Trigonal CoPd2Sb from first principles

The starting structure is that of Li2ZnGe (P-3m1), with Zn replaced by Co, Li replaced by Pd, and Ge replaced by Sb.

VASP relaxed the atoms and the lattice in PBE, with PBE PAW potentials (Co, Pd, Sb), a 520 eV cutoff, Gaussian smearing of 0.1 eV and 7×7×2 k-points along the computed cell's own vectors. The spins are collinear and spin–orbit coupling is left out, so no moment has an orbital part. An atom's moment is the part within a sphere round it, so the atoms' moments needn't add up to the cell's. In a test, such moments on V to Ni lay typically 0.2 to 0.4 μB from measured ordered moments. In a test, a search of spin orders like the one below ended with antiparallel spins for three in four known antiferromagnets, and with parallel ones for seven in eight ferromagnets.

Computing times, on virtual CPUs of a shared server
Method | k-points | Work | Runs | Total CPU time
PBE (VASP) | 7×7×2 | 1 cell of 16 atoms, relaxed | 7 | 87 min
A total includes any relaxation, mostly from another method's geometry, and further runs for band edges, spin states, other properties or references, whose cells and meshes can differ.

A machine-learned potential finds that the relaxed structure, once disturbed, distorts and gains about 44 meV per atom or more. The atoms moved far, or the cell changed much in shape, as it relaxed. So its bonds may not be those of the starting structure. The PBE formation energy is against the pure elements, each relaxed by the same method, and has no fitted corrections. In a test on known compounds, such values lay typically 0.05 eV per atom from measured enthalpies, and over 0.18 in one case of ten. It doesn't show whether the crystal is stable against other compounds.

The crystal is trigonal (P-3m1). Its 16-atom cell in fractional coordinates:
a, b, c = 4.349, 4.349, 16.423 Å; α, β, γ = 90°, 90°, 120°
Co 0 0 0.5754
Co 0 0 0.0754
Co 0 0 0.9246
Co 0 0 0.4246
Pd 0.3333 0.6667 0.7008
Pd 0.3333 0.6667 0.5303
Pd 0.6667 0.3333 0.2992
Pd 0.6667 0.3333 0.9697
Pd 0.6667 0.3333 0.7992
Pd 0.3333 0.6667 0.2008
Pd 0.6667 0.3333 0.4697
Pd 0.3333 0.6667 0.0303
Sb 0.6667 0.3333 0.1344
Sb 0.6667 0.3333 0.6344
Sb 0.3333 0.6667 0.3656
Sb 0.3333 0.6667 0.8656

Spin moments in μB, in the same order of atoms:
PBE: 1.56 −1.56 −1.56 1.56 0.02 0.09 0.02 −0.09 −0.02 −0.02 0.09 −0.09 0.01 −0.01 −0.01 0.01

Property | Method and value
Net spin moment of the 16-atom cell | PBE gives 0.00 μB
Formation energy | PBE gives −0.107 eV/atom
Volume | PBE gives 16.81 Å³ per atom

In PBE the state given has antiparallel spins that cancel, and no gap or one of under 0.1 eV. Its spins started with sizes of 2.5 μB on Co. The crystal was first relaxed from a start with parallel spins, and two other patterns of signs were then tried at that geometry. The lower lay 2 meV per atom of Co below the first state, so it was relaxed in its turn and is the one given. The first had parallel spins, with a net moment of 6.45 μB for this cell. So small a difference leaves the true order open. The relaxation kept the symmetry of the atoms and their starting spins. Any distortions of under 0.02 Å were then averaged out.